Relaxed structures: Rb2PdS2

A uniaxial stress strained Rb2PdS2 along [100]. Positive strain is tensile. The atoms and the rest of the lattice relaxed, so that the only stress is the imposed one.

Rb2PdS2 (Immm), relaxed in r2SCAN+SOC:
{"group": "Immm", "cell": {"a": 3.652, "b": 7.367, "c": 9.847}, "sites": [["Pd", "2b", 0, 0.5, 0.5], ["Rb", "4i", 0, 0, 0.3097], ["S", "4g", 0, 0.2093, 0]]}

Rb2PdS2 (Immm), -0.5% uniaxial strain along [100], relaxed in r2SCAN:
{"group": "Immm", "cell": {"a": 3.634, "b": 7.381, "c": 9.853}, "sites": [["Pd", "2b", 0, 0.5, 0.5], ["Rb", "4i", 0, 0, 0.3094], ["S", "4g", 0, 0.2096, 0]]}

Rb2PdS2 (Immm), -0.5% uniaxial strain along [100], relaxed in PBEsol:
{"group": "Immm", "cell": {"a": 3.62, "b": 7.224, "c": 9.769}, "sites": [["Pd", "2b", 0, 0.5, 0.5], ["Rb", "4i", 0, 0, 0.3096], ["S", "4g", 0, 0.2097, 0]]}

Rb2PdS2 (Immm), -0.5% uniaxial strain along [100], relaxed in r2SCAN+SOC:
{"group": "Immm", "cell": {"a": 3.634, "b": 7.382, "c": 9.853}, "sites": [["Pd", "2b", 0, 0.5, 0.5], ["Rb", "4i", 0, 0, 0.3094], ["S", "4g", 0, 0.2096, 0]]}

Rb2PdS2 (Immm), +0.5% uniaxial strain along [100], relaxed in r2SCAN:
{"group": "Immm", "cell": {"a": 3.67, "b": 7.352, "c": 9.84}, "sites": [["Pd", "2b", 0, 0.5, 0.5], ["Rb", "4i", 0, 0, 0.3099], ["S", "4g", 0, 0.209, 0]]}

Rb2PdS2 (Immm), +0.5% uniaxial strain along [100], relaxed in PBEsol:
{"group": "Immm", "cell": {"a": 3.656, "b": 7.193, "c": 9.756}, "sites": [["Pd", "2b", 0, 0.5, 0.5], ["Rb", "4i", 0, 0, 0.3101], ["S", "4g", 0, 0.209, 0]]}

Rb2PdS2 (Immm), +0.5% uniaxial strain along [100], relaxed in r2SCAN+SOC:
{"group": "Immm", "cell": {"a": 3.67, "b": 7.353, "c": 9.84}, "sites": [["Pd", "2b", 0, 0.5, 0.5], ["Rb", "4i", 0, 0, 0.3099], ["S", "4g", 0, 0.209, 0]]}

Rb2PdS2 (Immm), +1% uniaxial strain along [100], relaxed in r2SCAN:
{"group": "Immm", "cell": {"a": 3.689, "b": 7.337, "c": 9.834}, "sites": [["Pd", "2b", 0, 0.5, 0.5], ["Rb", "4i", 0, 0, 0.3102], ["S", "4g", 0, 0.2087, 0]]}

Rb2PdS2 (Immm), +1% uniaxial strain along [100], relaxed in PBEsol:
{"group": "Immm", "cell": {"a": 3.674, "b": 7.177, "c": 9.749}, "sites": [["Pd", "2b", 0, 0.5, 0.5], ["Rb", "4i", 0, 0, 0.3104], ["S", "4g", 0, 0.2087, 0]]}

Rb2PdS2 (Immm), +1% uniaxial strain along [100], relaxed in r2SCAN+SOC:
{"group": "Immm", "cell": {"a": 3.688, "b": 7.339, "c": 9.834}, "sites": [["Pd", "2b", 0, 0.5, 0.5], ["Rb", "4i", 0, 0, 0.3101], ["S", "4g", 0, 0.2087, 0]]}

Rb2PdS2 (Immm), +1% uniaxial strain along [100], other dimensions held, relaxed in r2SCAN:
{"group": "Immm", "cell": {"a": 3.689, "b": 7.366, "c": 9.846}, "sites": [["Pd", "2b", 0, 0.5, 0.5], ["Rb", "4i", 0, 0, 0.3102], ["S", "4g", 0, 0.2081, 0]]}

Rb2PdS2 (Immm), +1% uniaxial strain along [100], other dimensions held, relaxed in PBEsol:
{"group": "Immm", "cell": {"a": 3.674, "b": 7.208, "c": 9.762}, "sites": [["Pd", "2b", 0, 0.5, 0.5], ["Rb", "4i", 0, 0, 0.3104], ["S", "4g", 0, 0.208, 0]]}

Rb2PdS2 (Immm), +1% uniaxial strain along [100], other dimensions held, relaxed in r2SCAN+SOC:
{"group": "Immm", "cell": {"a": 3.688, "b": 7.367, "c": 9.847}, "sites": [["Pd", "2b", 0, 0.5, 0.5], ["Rb", "4i", 0, 0, 0.3102], ["S", "4g", 0, 0.2082, 0]]}
